Relaxed structures: AgAlTe2

In AgAlTe2, one Te atom in 16 was replaced by As or Bi. All runs used one cell of 32 atoms, in which the atoms and the lattice relaxed.

AgAlTe2 (I-42d), relaxed in HSE12:
{"group": "I-42d", "cell": {"a": 6.38, "c": 12.075}, "sites": [["Ag", "4a", 0, 0, 0], ["Al", "4b", 0, 0, 0.5], ["Te", "8d", 0.2255, 0.75, 0.625]]}

As substituting for Te in AgAlTe2 (I-42d), 1 in 16, spin-polarized, relaxed in r2SCAN:
32
Lattice="6.3166 -6.3885 -0.0262 -6.3166 -6.3885 0.0262 -6.2659 0 -11.974" pbc="T T T"
Ag -6.275 -6.366 -11.952
Al -9.382 -9.559 -11.9
Te -4.559 -7.987 -10.46
Te -8.039 -4.813 -10.454
Te -4.577 -1.595 -10.467
Te -1.585 -4.761 -10.394
Al -3.099 -6.384 -8.963
Ag -6.32 -3.19 -8.983
Al -9.539 -6.333 -8.88
Ag -6.071 -9.665 -8.761
As -4.706 -11.425 -7.48
Te -7.859 -7.856 -7.509
Te -1.553 -7.856 -7.451
Te -4.706 -4.921 -7.48
Ag -3.34 -9.665 -6.2
Al 0.128 -6.333 -6.081
Al -6.313 -6.384 -5.998
Ag -3.092 -3.19 -5.978
Te -1.51 -11.15 -4.593
Te -4.853 -7.987 -4.501
Te 1.482 -7.983 -4.521
Te -1.372 -4.813 -4.507
Al -0.029 -9.559 -3.061
Ag -3.137 -6.366 -3.009
Ag 3.189 -6.367 -3.011
Al 0.033 -3.197 -2.993
Te -1.573 -8.116 -1.493
Te -4.766 -4.65 -1.527
Te 1.62 -4.65 -1.46
Te -1.573 -1.744 -1.493
Ag -0.018 -12.755 -0.003
Al 3.138 -9.585 -0.02

As substituting for Te in AgAlTe2 (I-42d), 1 in 16, spin-polarized, relaxed in PBEsol:
32
Lattice="6.2416 -6.2704 -0.0143 -6.2416 -6.2704 0.0143 -6.2143 0 -12.0163" pbc="T T T"
Ag -6.22 -12.527 -12.014
Al -9.315 -9.389 -11.955
Ag -6.222 -6.266 -11.995
Al -9.341 -3.142 -12.006
Te -4.567 -7.85 -10.492
Te -7.915 -4.733 -10.488
Te -1.577 -4.687 -10.453
Te -4.57 -1.551 -10.489
Al -3.083 -6.278 -8.989
Ag -6.257 -3.129 -9.02
Ag -6.073 -9.49 -8.857
Al -9.459 -6.181 -8.886
As -4.664 -11.104 -7.508
Te -7.784 -7.751 -7.548
Te -1.544 -7.751 -7.469
Te -4.664 -4.788 -7.508
Ag -3.255 -9.49 -6.16
Al 0.131 -6.181 -6.13
Al -6.246 -6.278 -6.027
Ag -3.071 -3.129 -5.997
Te -1.51 -10.958 -4.578
Te -4.761 -7.85 -4.524
Te 1.484 -7.822 -4.542
Te -1.414 -4.733 -4.529
Al -0.014 -9.389 -3.062
Ag -3.106 -6.266 -3.022
Ag 3.133 -6.256 -3.017
Al 0.013 -3.142 -3.011
Te -1.557 -7.937 -1.5
Te -4.695 -4.605 -1.529
Te 1.581 -4.605 -1.472
Te -1.557 -1.664 -1.5

As substituting for Te in AgAlTe2 (I-42d), 1 in 16, spin-polarized, relaxed in HSE06:
32
Lattice="6.3152 -6.4056 -0.0324 -6.3152 -6.4056 0.0324 -6.2528 0 -11.9773" pbc="T T T"
Ag -6.262 -6.378 -11.961
Al -9.358 -9.588 -11.899
Te -4.53 -8.001 -10.472
Te -8.04 -4.827 -10.458
Te -4.554 -1.608 -10.476
Te -1.571 -4.769 -10.39
Al -3.084 -6.397 -8.972
Ag -6.304 -3.206 -8.984
Al -9.516 -6.369 -8.895
Ag -6.049 -9.657 -8.762
As -4.697 -11.481 -7.482
Te -7.854 -7.866 -7.496
Te -1.541 -7.866 -7.468
Te -4.697 -4.954 -7.482
Ag -3.346 -9.657 -6.201
Al 0.121 -6.369 -6.068
Al -6.31 -6.397 -5.992
Ag -3.091 -3.206 -5.979
Te -1.509 -11.174 -4.606
Te -4.865 -8.001 -4.492
Te 1.475 -8.014 -4.52
Te -1.355 -4.827 -4.505
Al -0.037 -9.588 -3.065
Ag -3.133 -6.378 -3.003
Ag 3.192 -6.385 -3.016
Al 0.039 -3.207 -2.991
Te -1.571 -8.149 -1.493
Te -4.771 -4.652 -1.524
Te 1.629 -4.652 -1.462
Te -1.571 -1.765 -1.493
Ag -0.019 -12.79 -0.003
Al 3.134 -9.612 -0.027

As substituting for Te in AgAlTe2 (I-42d), 1 in 16, spin-polarized, relaxed in HSE12:
32
Lattice="6.309 -6.4039 -0.0331 -6.309 -6.4039 0.0331 -6.2452 0 -11.9543" pbc="T T T"
Al -9.345 -9.587 -11.876
Ag -6.256 -6.374 -11.939
Te -4.518 -7.997 -10.455
Te -4.545 -1.61 -10.458
Te -8.036 -4.826 -10.438
Te -1.568 -4.763 -10.367
Al -3.079 -6.393 -8.958
Ag -6.295 -3.208 -8.966
Al -9.502 -6.374 -8.883
Ag -6.036 -9.644 -8.741
As -4.692 -11.492 -7.467
Te -7.846 -7.86 -7.477
Te -1.538 -7.86 -7.458
Te -4.692 -4.959 -7.467
Ag -3.348 -9.644 -6.193
Al 0.118 -6.374 -6.052
Al -6.305 -6.393 -5.976
Ag -3.089 -3.208 -5.968
Te -1.506 -11.167 -4.601
Te -4.865 -7.997 -4.48
Te 1.47 -8.014 -4.509
Te -1.348 -4.826 -4.496
Al -0.039 -9.587 -3.059
Ag -3.128 -6.374 -2.996
Ag 3.192 -6.382 -3.011
Al 0.041 -3.206 -2.985
Te -1.569 -8.152 -1.49
Te -4.768 -4.647 -1.521
Te 1.629 -4.647 -1.459
Te -1.569 -1.771 -1.49
Ag -0.021 -12.786 -0.002
Al 3.129 -9.61 -0.029

Bi substituting for Te in AgAlTe2 (I-42d), 1 in 16, spin-polarized, relaxed in r2SCAN:
32
Lattice="6.3776 -6.3941 -0.0433 -6.3776 -6.3941 0.0433 -6.2936 0 -12.0852" pbc="T T T"
Al -3.081 -3.221 -12.101
Ag -6.293 -0.044 -12.064
Te -4.511 -7.977 -10.625
Te -7.999 -4.849 -10.602
Te -1.616 -4.82 -10.568
Te -4.543 -1.645 -10.588
Ag -6.366 -9.413 -9.148
Ag -6.317 -3.212 -9.087
Al -9.534 -6.358 -9.04
Al -3.109 -6.394 -9.05
Te -1.498 -7.856 -7.586
Bi -4.731 -11.155 -7.548
Te -7.963 -7.856 -7.51
Te -4.731 -4.954 -7.548
Al 0.072 -6.358 -6.056
Al -6.353 -6.394 -6.046
Ag -3.145 -3.212 -6.009
Ag -3.095 -9.413 -5.947
Te -1.467 -11.214 -4.571
Te 1.46 -8.039 -4.551
Te -4.95 -7.977 -4.471
Te -1.463 -4.849 -4.494
Ag 3.21 -6.438 -3.075
Al -0.003 -9.615 -3.038
Ag -3.199 -6.401 -2.952
Al -0.006 -3.234 -3.024
Te 1.642 -4.678 -1.555
Te -1.584 -8.167 -1.505
Te -4.809 -4.678 -1.456
Te -1.584 -1.769 -1.505
Ag 0.031 -6.401 -0.059
Al -3.162 -3.234 0.014

Bi substituting for Te in AgAlTe2 (I-42d), 1 in 16, spin-polarized, relaxed in PBEsol (doubtful):
32
Lattice="6.268 -6.2749 -0.0376 -6.268 -6.2749 0.0376 -6.1969 0 -12.1795" pbc="T T T"
Ag -6.197 -0.052 -12.154
Te -4.487 -7.827 -10.699
Te -7.828 -4.757 -10.687
Te -1.561 -4.732 -10.659
Te -4.511 -1.62 -10.67
Ag -6.279 -9.253 -9.204
Ag -6.217 -3.153 -9.155
Al -3.062 -6.272 -9.121
Al -9.394 -6.221 -9.126
Bi -4.657 -10.894 -7.607
Te -7.844 -7.743 -7.573
Te -1.469 -7.743 -7.642
Te -4.657 -4.82 -7.607
Al -6.252 -6.272 -6.094
Al 0.081 -6.221 -6.089
Ag -3.097 -3.153 -6.06
Ag -3.034 -9.253 -6.011
Te -1.484 -11.007 -4.593
Te 1.466 -7.895 -4.583
Te -4.826 -7.827 -4.516
Te -1.485 -4.757 -4.528
Al -0.005 -9.443 -3.053
Ag 3.152 -6.327 -3.099
Ag -3.153 -6.282 -2.974
Al -0.008 -3.17 -3.05
Te 1.613 -4.63 -1.576
Te -1.558 -7.974 -1.518
Te -4.729 -4.63 -1.46
Te -1.558 -1.695 -1.518
Ag 0.037 -6.282 -0.062
Al -3.108 -3.17 0.015
Al 3.156 -3.168 -0.02

Bi substituting for Te in AgAlTe2 (I-42d), 1 in 16, spin-polarized, relaxed in HSE06:
32
Lattice="6.3858 -6.409 -0.0446 -6.3858 -6.409 0.0446 -6.2992 0 -12.0807" pbc="T T T"
Al -3.081 -3.229 -12.097
Ag -6.3 -0.042 -12.06
Te -4.503 -7.994 -10.623
Te -8.022 -4.861 -10.596
Te -1.625 -4.827 -10.562
Te -4.537 -1.651 -10.587
Ag -6.373 -9.421 -9.147
Ag -6.322 -3.221 -9.082
Al -9.54 -6.383 -9.038
Al -3.111 -6.408 -9.049
Te -1.502 -7.863 -7.586
Bi -4.735 -11.209 -7.545
Te -7.969 -7.863 -7.504
Te -4.735 -4.979 -7.545
Al 0.069 -6.383 -6.052
Al -6.359 -6.408 -6.041
Ag -3.148 -3.221 -6.007
Ag -3.098 -9.421 -5.942
Te -1.46 -11.236 -4.573
Te 1.452 -8.06 -4.548
Te -4.968 -7.994 -4.467
Te -1.449 -4.861 -4.494
Ag 3.215 -6.451 -3.074
Al -0.004 -9.638 -3.037
Ag -3.2 -6.412 -2.952
Al -0.004 -3.241 -3.023
Te 1.644 -4.678 -1.553
Te -1.586 -8.198 -1.505
Te -4.815 -4.678 -1.456
Te -1.586 -1.786 -1.505
Ag 0.028 -6.412 -0.057
Al -3.167 -3.241 0.014

Bi substituting for Te in AgAlTe2 (I-42d), 1 in 16, spin-polarized, relaxed in HSE12:
32
Lattice="6.3809 -6.4071 -0.0452 -6.3809 -6.4071 0.0452 -6.293 0 -12.0527" pbc="T T T"
Al -3.076 -3.229 -12.069
Ag -6.295 -0.041 -12.032
Te -4.494 -7.99 -10.6
Te -8.02 -4.859 -10.57
Te -4.529 -1.651 -10.563
Te -1.625 -4.823 -10.536
Ag -6.363 -9.416 -9.125
Ag -6.316 -3.22 -9.06
Al -9.529 -6.386 -9.018
Al -3.108 -6.405 -9.03
Te -1.501 -7.857 -7.569
Bi -4.731 -11.219 -7.527
Te -7.96 -7.857 -7.485
Te -4.731 -4.983 -7.527
Al -6.354 -6.405 -6.025
Al 0.067 -6.386 -6.037
Ag -3.146 -3.22 -5.995
Ag -3.099 -9.416 -5.93
Te -1.455 -11.23 -4.564
Te 1.448 -8.058 -4.536
Te -4.968 -7.99 -4.454
Te -1.442 -4.859 -4.484
Ag 3.214 -6.448 -3.067
Al -0.005 -9.636 -3.031
Al -0.002 -3.24 -3.016
Ag -3.195 -6.409 -2.944
Te -1.584 -8.2 -1.501
Te -4.812 -4.672 -1.453
Te 1.643 -4.672 -1.549
Te -1.584 -1.791 -1.501
Ag 0.027 -6.409 -0.058
Al -3.166 -3.24 0.014
